Relaxed structures: YCuO2

In YCuO2, one Y atom in 7 was replaced by Ca or Ba. All runs used one cell of 28 atoms, in which the atoms and the lattice relaxed.

Ca substituting for Y in YCuO2 (R-3m), 1 in 7, spin-polarized, relaxed in r2SCAN (our DFT code):
{"group": "R-3", "cell": {"a": 9.314, "c": 17.138}, "sites": [["Ca", "3a", 0, 0, 0], ["Cu", "3b", 0, 0, 0.5], ["Cu", "18f", 0.0497, 0.2441, 0.1667], ["O", "6c", 0, 0, 0.3945], ["O", "18f", 0.0476, 0.2377, 0.272], ["O", "18f", 0.0493, 0.2469, 0.062], ["Y", "18f", 0.0491, 0.2401, 0.6665]]}

Ca substituting for Y in YCuO2 (R-3m), 1 in 7, spin-polarized, relaxed in PBEsol (our DFT code):
{"group": "R-3", "cell": {"a": 9.296, "c": 16.941}, "sites": [["Ca", "3a", 0, 0, 0], ["Cu", "3b", 0, 0, 0.5], ["Cu", "18f", 0.0491, 0.2429, 0.1668], ["O", "6c", 0, 0, 0.394], ["O", "18f", 0.0475, 0.2375, 0.2726], ["O", "18f", 0.0491, 0.2465, 0.0615], ["Y", "18f", 0.049, 0.24, 0.6665]]}

Ca substituting for Y in YCuO2 (R-3m), 1 in 7, spin-polarized, relaxed in GAM (VASP):
{"group": "R-3", "cell": {"a": 9.425, "c": 17.54}, "sites": [["Ca", "3a", 0, 0, 0], ["Cu", "3b", 0, 0, 0.5], ["Cu", "18f", 0.0489, 0.2426, 0.1667], ["O", "6c", 0, 0, 0.3937], ["O", "18f", 0.0471, 0.2376, 0.2728], ["O", "18f", 0.0497, 0.2484, 0.0613], ["Y", "18f", 0.0491, 0.24, 0.6666]]}

Ba substituting for Y in YCuO2 (R-3m), 1 in 7, spin-polarized, relaxed in r2SCAN (our DFT code):
{"group": "R-3", "cell": {"a": 9.502, "c": 17.167}, "sites": [["Ba", "3a", 0, 0, 0], ["Cu", "3b", 0, 0, 0.5], ["Cu", "18f", 0.0562, 0.7926, 0.1677], ["O", "6c", 0, 0, 0.3936], ["O", "18f", 0.0451, 0.8074, 0.272], ["O", "18f", 0.0567, 0.7828, 0.0636], ["Y", "18f", 0.0432, 0.81, 0.6676]]}

Ba substituting for Y in YCuO2 (R-3m), 1 in 7, spin-polarized, relaxed in PBEsol (our DFT code):
{"group": "R-3", "cell": {"a": 9.485, "c": 16.951}, "sites": [["Ba", "3a", 0, 0, 0], ["Cu", "3b", 0, 0, 0.5], ["Cu", "18f", 0.0547, 0.793, 0.1678], ["O", "6c", 0, 0, 0.3931], ["O", "18f", 0.0451, 0.8083, 0.2727], ["O", "18f", 0.0556, 0.7838, 0.063], ["Y", "18f", 0.0434, 0.8102, 0.6671]]}

Ba substituting for Y in YCuO2 (R-3m), 1 in 7, spin-polarized, relaxed in GAM (VASP):
{"group": "R-3", "cell": {"a": 9.624, "c": 17.53}, "sites": [["Ba", "3a", 0, 0, 0], ["Cu", "3b", 0, 0, 0.5], ["Cu", "18f", 0.0528, 0.7953, 0.1677], ["O", "6c", 0, 0, 0.3926], ["O", "18f", 0.045, 0.8086, 0.273], ["O", "18f", 0.0556, 0.7834, 0.0628], ["Y", "18f", 0.0438, 0.8103, 0.6672]]}
